Relaxed structures: SrNiSi2

In SrNiSi2, every Sr atom was replaced by Ca, Ba or La. Each began in the structure of SrNiSi2, and the atoms and the lattice relaxed within its symmetry.

SrNiSi2 (R3m), relaxed in WC (GPAW):
{"group": "R3m", "cell": {"a": 3.909, "c": 17.283}, "sites": [["Ni", "3a", 0, 0, 0.8188], ["Si", "3a", 0, 0, 0.2026], ["Si", "3a", 0, 0, 0.4627], ["Sr", "3a", 0, 0, 0.0001]]}

SrNiSi2 (R3m), relaxed in mBEEF (VASP):
{"group": "R3m", "cell": {"a": 3.905, "c": 17.514}, "sites": [["Ni", "3a", 0, 0, 0.8187], ["Si", "3a", 0, 0, 0.2015], ["Si", "3a", 0, 0, 0.464], ["Sr", "3a", 0, 0, 0]]}

SrNiSi2 (R3m), relaxed in HSE06 (our DFT code):
{"group": "R3m", "cell": {"a": 3.915, "c": 17.408}, "sites": [["Ni", "3a", 0, 0, 0.8186], ["Si", "3a", 0, 0, 0.2017], ["Si", "3a", 0, 0, 0.4649], ["Sr", "3a", 0, 0, 0.9992]]}

CaNiSi2 (R3m), relaxed in PBEsol (our DFT code):
{"group": "R3m", "cell": {"a": 3.853, "c": 16.28}, "sites": [["Ca", "3a", 0, 0, 0.9987], ["Ni", "3a", 0, 0, 0.1833], ["Si", "3a", 0, 0, 0.5399], ["Si", "3a", 0, 0, 0.7938]]}

CaNiSi2 (R3m), relaxed in WC (GPAW):
{"group": "R3m", "cell": {"a": 3.862, "c": 16.337}, "sites": [["Ca", "3a", 0, 0, 0.0013], ["Ni", "3a", 0, 0, 0.8167], ["Si", "3a", 0, 0, 0.2064], ["Si", "3a", 0, 0, 0.4599]]}

CaNiSi2 (R3m), relaxed in r2SCAN+rVV10 (our DFT code):
{"group": "R3m", "cell": {"a": 3.854, "c": 16.421}, "sites": [["Ca", "3a", 0, 0, 0.9989], ["Ni", "3a", 0, 0, 0.1834], ["Si", "3a", 0, 0, 0.539], ["Si", "3a", 0, 0, 0.7944]]}

CaNiSi2 (R3m), relaxed in HSE06 (our DFT code):
{"group": "R3m", "cell": {"a": 3.859, "c": 16.566}, "sites": [["Ca", "3a", 0, 0, 0.0005], ["Ni", "3a", 0, 0, 0.8163], ["Si", "3a", 0, 0, 0.2054], ["Si", "3a", 0, 0, 0.4622]]}

BaNiSi2 (R3m), relaxed in PBEsol (our DFT code):
{"group": "R3m", "cell": {"a": 3.929, "c": 18.134}, "sites": [["Ba", "3a", 0, 0, 0.0001], ["Ni", "3a", 0, 0, 0.1772], ["Si", "3a", 0, 0, 0.5364], ["Si", "3a", 0, 0, 0.802]]}

BaNiSi2 (R3m), relaxed in WC (GPAW):
{"group": "R3m", "cell": {"a": 3.939, "c": 18.253}, "sites": [["Ba", "3a", 0, 0, 0.9999], ["Ni", "3a", 0, 0, 0.8228], ["Si", "3a", 0, 0, 0.1981], ["Si", "3a", 0, 0, 0.4635]]}

BaNiSi2 (R3m), relaxed in r2SCAN+rVV10 (our DFT code):
{"group": "R3m", "cell": {"a": 3.939, "c": 18.336}, "sites": [["Ba", "3a", 0, 0, 0.9993], ["Ni", "3a", 0, 0, 0.8227], ["Si", "3a", 0, 0, 0.1975], ["Si", "3a", 0, 0, 0.4648]]}

BaNiSi2 (R3m), relaxed in mBEEF (VASP):
{"group": "R3m", "cell": {"a": 3.944, "c": 18.374}, "sites": [["Ba", "3a", 0, 0, 0.9995], ["Ni", "3a", 0, 0, 0.8227], ["Si", "3a", 0, 0, 0.1974], ["Si", "3a", 0, 0, 0.4647]]}

BaNiSi2 (R3m), relaxed in HSE06 (our DFT code):
{"group": "R3m", "cell": {"a": 3.971, "c": 18.135}, "sites": [["Ba", "3a", 0, 0, 0.0019], ["Ni", "3a", 0, 0, 0.1776], ["Si", "3a", 0, 0, 0.5336], ["Si", "3a", 0, 0, 0.8026]]}

LaNiSi2 (R3m), relaxed in r2SCAN (our DFT code):
{"group": "R3m", "cell": {"a": 3.879, "c": 17.195}, "sites": [["La", "3a", 0, 0, 0.9958], ["Ni", "3a", 0, 0, 0.1799], ["Si", "3a", 0, 0, 0.5416], ["Si", "3a", 0, 0, 0.7984]]}

LaNiSi2 (R3m), relaxed in PBEsol (our DFT code):
{"group": "R3m", "cell": {"a": 3.862, "c": 16.964}, "sites": [["La", "3a", 0, 0, 0.996], ["Ni", "3a", 0, 0, 0.1804], ["Si", "3a", 0, 0, 0.5424], ["Si", "3a", 0, 0, 0.7969]]}

LaNiSi2 (R3m), relaxed in WC (GPAW):
{"group": "R3m", "cell": {"a": 3.871, "c": 17.011}, "sites": [["La", "3a", 0, 0, 0.9961], ["Ni", "3a", 0, 0, 0.1804], ["Si", "3a", 0, 0, 0.5426], ["Si", "3a", 0, 0, 0.7966]]}

LaNiSi2 (R3m), relaxed in r2SCAN+rVV10 (our DFT code):
{"group": "R3m", "cell": {"a": 3.871, "c": 17.126}, "sites": [["La", "3a", 0, 0, 0.996], ["Ni", "3a", 0, 0, 0.1799], ["Si", "3a", 0, 0, 0.5417], ["Si", "3a", 0, 0, 0.7981]]}

LaNiSi2 (R3m), relaxed in HSE06 (our DFT code):
{"group": "R3m", "cell": {"a": 3.879, "c": 17.097}, "sites": [["La", "3a", 0, 0, 0.0043], ["Ni", "3a", 0, 0, 0.8196], ["Si", "3a", 0, 0, 0.2018], ["Si", "3a", 0, 0, 0.4586]]}

LaNiSi2 (R3m), held on the lattice of SrNiSi2, relaxed in r2SCAN (our DFT code):
{"group": "R3m", "cell": {"a": 3.912, "c": 17.459}, "sites": [["La", "3a", 0, 0, 0.9954], ["Ni", "3a", 0, 0, 0.1799], ["Si", "3a", 0, 0, 0.5417], ["Si", "3a", 0, 0, 0.7987]]}

LaNiSi2 (R3m), held on the lattice of SrNiSi2, relaxed in PBEsol (our DFT code):
{"group": "R3m", "cell": {"a": 3.899, "c": 17.218}, "sites": [["La", "3a", 0, 0, 0.0045], ["Ni", "3a", 0, 0, 0.8196], ["Si", "3a", 0, 0, 0.2026], ["Si", "3a", 0, 0, 0.4576]]}

LaNiSi2 (R3m), held on the lattice of SrNiSi2, relaxed in WC (GPAW):
{"group": "R3m", "cell": {"a": 3.909, "c": 17.285}, "sites": [["La", "3a", 0, 0, 0.0044], ["Ni", "3a", 0, 0, 0.8196], ["Si", "3a", 0, 0, 0.203], ["Si", "3a", 0, 0, 0.4574]]}

LaNiSi2 (R3m), held on the lattice of SrNiSi2, relaxed in r2SCAN+rVV10 (our DFT code):
{"group": "R3m", "cell": {"a": 3.905, "c": 17.367}, "sites": [["La", "3a", 0, 0, 0.0044], ["Ni", "3a", 0, 0, 0.8201], ["Si", "3a", 0, 0, 0.2015], ["Si", "3a", 0, 0, 0.4583]]}

LaNiSi2 (R3m), held on the lattice of SrNiSi2, relaxed in HSE06 (our DFT code):
{"group": "R3m", "cell": {"a": 3.915, "c": 17.401}, "sites": [["La", "3a", 0, 0, 0.0048], ["Ni", "3a", 0, 0, 0.8196], ["Si", "3a", 0, 0, 0.2014], ["Si", "3a", 0, 0, 0.4585]]}
